Relaxed structures: SbVO4

In SbVO4, a fraction x of the V atoms was replaced by Ta. Every composition used one cell of 12 atoms with 2 of these sites, and the atoms and the lattice relaxed.

SbVO4 (Cmc21), relaxed in PBEsol (VASP):
{"group": "Cmc2_1", "cell": {"a": 3.746, "b": 14.011, "c": 5.697}, "sites": [["O", "4a", 0, 0.0976, 0.3849], ["O", "4a", 0, 0.3085, 0.7122], ["O", "4a", 0, 0.316, 0.1707], ["O", "4a", 0, 0.4992, 0.6532], ["Sb", "4a", 0, 0.1724, 0.0556], ["V", "4a", 0, 0.4084, 0.9709]]}

SbVO4 (Cmc21), relaxed in MS0 (VASP):
{"group": "Cmc2_1", "cell": {"a": 3.8, "b": 14.062, "c": 5.637}, "sites": [["O", "4a", 0, 0.098, 0.3885], ["O", "4a", 0, 0.3061, 0.1571], ["O", "4a", 0, 0.3207, 0.6962], ["O", "4a", 0, 0.4904, 0.1855], ["Sb", "4a", 0, 0.166, 0.0494], ["V", "4a", 0, 0.4066, 0.9708]]}

Sb2TaVO8 (Cm), relaxed in PBEsol (VASP):
{"group": "Cm", "cell": {"a": 14.249, "b": 3.861, "c": 5.652, "beta": 93.75}, "sites": [["O", "2a", 0.0941, 0, 0.6179], ["O", "2a", 0.1805, 0.5, 0.846], ["O", "2a", 0.1978, 0.5, 0.3561], ["O", "2a", 0.3065, 0, 0.8261], ["O", "2a", 0.3128, 0, 0.2751], ["O", "2a", 0.3971, 0.5, 0.0916], ["O", "2a", 0.4869, 0, 0.8055], ["O", "2a", 0.4985, 0, 0.2963], ["Sb", "2a", 0.1833, 0, 0.0029], ["Sb", "2a", 0.3404, 0.5, 0.4268], ["Ta", "2a", 0.092, 0.5, 0.5458], ["V", "2a", 0.41, 0, 0.0151]]}

Sb2TaVO8 (Cm), relaxed in MS0 (VASP):
{"group": "Cm", "cell": {"a": 14.368, "b": 3.862, "c": 5.71, "beta": 92.25}, "sites": [["O", "2a", 0.0126, 0.5, 0.1895], ["O", "2a", 0.1024, 0, 0.9005], ["O", "2a", 0.1836, 0.5, 0.719], ["O", "2a", 0.1916, 0.5, 0.1669], ["O", "2a", 0.3035, 0, 0.6448], ["O", "2a", 0.3203, 0, 0.1663], ["O", "2a", 0.404, 0.5, 0.3785], ["O", "2a", 0.4985, 0, 0.705], ["Sb", "2a", 0.1644, 0, 0.5706], ["Sb", "2a", 0.3186, 0.5, 0.0199], ["Ta", "2a", 0.4102, 0, 0.4597], ["V", "2a", 0.0903, 0.5, 0.9743]]}

SbTaO4 (Cmc21), unstable to distortion according to a learned potential, relaxed in PBEsol (VASP):
{"group": "Cmc2_1", "cell": {"a": 3.912, "b": 14.796, "c": 5.668}, "sites": [["O", "4a", 0, 0.1013, 0.1125], ["O", "4a", 0, 0.3012, 0.3427], ["O", "4a", 0, 0.3246, 0.8228], ["O", "4a", 0, 0.4853, 0.2693], ["Sb", "4a", 0, 0.1749, 0.4687], ["Ta", "4a", 0, 0.4104, 0.5366]]}

SbTaO4 (Cmc21), unstable to distortion according to a learned potential, relaxed in MS0 (VASP):
{"group": "Cmc2_1", "cell": {"a": 3.917, "b": 14.781, "c": 5.787}, "sites": [["O", "4a", 0, 0.1016, 0.1139], ["O", "4a", 0, 0.3027, 0.3482], ["O", "4a", 0, 0.3233, 0.8175], ["O", "4a", 0, 0.4887, 0.2838], ["Sb", "4a", 0, 0.1742, 0.4546], ["Ta", "4a", 0, 0.4106, 0.5345]]}
